Relaxed structures: MgVO3

In MgVO3, one O atom in 24 (2-fold site) was replaced by N or S. All runs used one cell of 40 atoms, in which the atoms and the lattice relaxed.

N substituting for O (2-fold site) in MgVO3 (Cmcm), 1 in 24, spin-polarized, relaxed in HSE06:
{"group": "Fmm2", "cell": {"a": 10.435, "b": 10.521, "c": 20.151}, "sites": [["Mg", "4a", 0, 0, 0.2044], ["Mg", "4a", 0, 0, 0.7069], ["Mg", "8b", 0.25, 0.25, 0.0319], ["Mg", "8c", 0, 0.2484, 0.4561], ["Mg", "8d", 0.2493, 0, 0.2811], ["N", "4a", 0, 0, 0.1028], ["O", "4a", 0, 0, 0.6102], ["O", "8b", 0.25, 0.25, 0.1281], ["O", "8c", 0, 0.2491, 0.3599], ["O", "8d", 0.2486, 0, 0.378], ["O", "16e", 0.1248, 0.1314, 0.2436], ["O", "16e", 0.125, 0.1183, 0.494], ["O", "16e", 0.1251, 0.1316, 0.7442], ["O", "16e", 0.1256, 0.1198, 0.9936], ["V", "4a", 0, 0, 0.025], ["V", "4a", 0, 0, 0.5292], ["V", "8b", 0.25, 0.25, 0.2091], ["V", "8c", 0, 0.2495, 0.2787], ["V", "8d", 0.2498, 0, 0.4589]]}

N substituting for O (2-fold site) in MgVO3 (Cmcm), 1 in 24, spin-polarized, relaxed in PBEsol:
{"group": "Fmm2", "cell": {"a": 10.42, "b": 10.504, "c": 20.259}, "sites": [["Mg", "4a", 0, 0, 0.2026], ["Mg", "4a", 0, 0, 0.7069], ["Mg", "8b", 0.25, 0.25, 0.0325], ["Mg", "8c", 0, 0.247, 0.4556], ["Mg", "8d", 0.2488, 0, 0.2818], ["N", "4a", 0, 0, 0.1023], ["O", "4a", 0, 0, 0.6108], ["O", "8b", 0.25, 0.25, 0.128], ["O", "8c", 0, 0.2474, 0.3601], ["O", "8d", 0.248, 0, 0.3785], ["O", "16e", 0.1248, 0.1314, 0.2435], ["O", "16e", 0.1252, 0.1318, 0.7445], ["O", "16e", 0.1254, 0.1172, 0.4944], ["O", "16e", 0.1262, 0.1218, 0.9926], ["V", "4a", 0, 0, 0.0235], ["V", "4a", 0, 0, 0.5295], ["V", "8b", 0.25, 0.25, 0.2093], ["V", "8c", 0, 0.249, 0.2787], ["V", "8d", 0.2484, 0, 0.9596]]}

N substituting for O (2-fold site) in MgVO3 (Cmcm), 1 in 24, spin-polarized, relaxed in r2SCAN:
{"group": "Fmm2", "cell": {"a": 10.446, "b": 10.517, "c": 20.2}, "sites": [["Mg", "4a", 0, 0, 0.2041], ["Mg", "4a", 0, 0, 0.7072], ["Mg", "8b", 0.25, 0.25, 0.0318], ["Mg", "8c", 0, 0.2479, 0.4563], ["Mg", "8d", 0.2491, 0, 0.2809], ["N", "4a", 0, 0, 0.1033], ["O", "4a", 0, 0, 0.611], ["O", "8b", 0.25, 0.25, 0.1275], ["O", "8c", 0, 0.2487, 0.3606], ["O", "8d", 0.2481, 0, 0.3774], ["O", "16e", 0.1248, 0.1311, 0.2436], ["O", "16e", 0.1251, 0.1313, 0.7443], ["O", "16e", 0.1252, 0.1183, 0.4941], ["O", "16e", 0.1255, 0.1207, 0.9934], ["V", "4a", 0, 0, 0.0247], ["V", "4a", 0, 0, 0.5295], ["V", "8b", 0.25, 0.25, 0.2089], ["V", "8c", 0, 0.2494, 0.279], ["V", "8d", 0.2497, 0, 0.9588]]}

S substituting for O (2-fold site) in MgVO3 (Cmcm), 1 in 24, spin-polarized, relaxed in HSE06:
{"group": "Fmm2", "cell": {"a": 10.432, "b": 10.511, "c": 20.576}, "sites": [["Mg", "4a", 0, 0, 0.2261], ["Mg", "4a", 0, 0, 0.7038], ["Mg", "8b", 0.25, 0.25, 0.032], ["Mg", "8c", 0, 0.2463, 0.4538], ["Mg", "8d", 0.2451, 0, 0.7826], ["O", "4a", 0, 0, 0.6093], ["O", "8b", 0.25, 0.25, 0.1297], ["O", "8c", 0, 0.2414, 0.8592], ["O", "8d", 0.2364, 0, 0.3767], ["O", "16e", 0.1243, 0.1301, 0.7427], ["O", "16e", 0.1244, 0.1184, 0.4948], ["O", "16e", 0.1272, 0.1197, 0.9853], ["O", "16e", 0.1273, 0.1343, 0.2493], ["S", "4a", 0, 0, 0.1133], ["V", "4a", 0, 0, 0.0142], ["V", "4a", 0, 0, 0.5299], ["V", "8b", 0.25, 0.25, 0.2095], ["V", "8c", 0, 0.2452, 0.7799], ["V", "8d", 0.245, 0, 0.456]]}

S substituting for O (2-fold site) in MgVO3 (Cmcm), 1 in 24, spin-polarized, relaxed in PBEsol:
{"group": "Fmm2", "cell": {"a": 10.431, "b": 10.464, "c": 20.698}, "sites": [["Mg", "4a", 0, 0, 0.2253], ["Mg", "4a", 0, 0, 0.7034], ["Mg", "8b", 0.25, 0.25, 0.0327], ["Mg", "8c", 0, 0.246, 0.4534], ["Mg", "8d", 0.245, 0, 0.7831], ["O", "4a", 0, 0, 0.6097], ["O", "8b", 0.25, 0.25, 0.1293], ["O", "8c", 0, 0.2413, 0.8594], ["O", "8d", 0.2348, 0, 0.3765], ["O", "16e", 0.1243, 0.1303, 0.7427], ["O", "16e", 0.1244, 0.1183, 0.4951], ["O", "16e", 0.1275, 0.1346, 0.2492], ["O", "16e", 0.1276, 0.1195, 0.9851], ["S", "4a", 0, 0, 0.1133], ["V", "4a", 0, 0, 0.0142], ["V", "4a", 0, 0, 0.5301], ["V", "8b", 0.25, 0.25, 0.2094], ["V", "8c", 0, 0.2453, 0.7798], ["V", "8d", 0.2448, 0, 0.4561]]}

S substituting for O (2-fold site) in MgVO3 (Cmcm), 1 in 24, spin-polarized, relaxed in r2SCAN:
{"group": "Fmm2", "cell": {"a": 10.449, "b": 10.499, "c": 20.628}, "sites": [["Mg", "4a", 0, 0, 0.2262], ["Mg", "4a", 0, 0, 0.7041], ["Mg", "8b", 0.25, 0.25, 0.0319], ["Mg", "8c", 0, 0.246, 0.454], ["Mg", "8d", 0.2452, 0, 0.7824], ["O", "4a", 0, 0, 0.6102], ["O", "8b", 0.25, 0.25, 0.1289], ["O", "8c", 0, 0.2414, 0.8599], ["O", "8d", 0.2351, 0, 0.376], ["O", "16e", 0.1243, 0.1299, 0.7427], ["O", "16e", 0.1243, 0.1187, 0.495], ["O", "16e", 0.1274, 0.1341, 0.2493], ["O", "16e", 0.1275, 0.12, 0.9851], ["S", "4a", 0, 0, 0.1137], ["V", "4a", 0, 0, 0.0143], ["V", "4a", 0, 0, 0.5303], ["V", "8b", 0.25, 0.25, 0.2092], ["V", "8c", 0, 0.2452, 0.7801], ["V", "8d", 0.2447, 0, 0.4558]]}
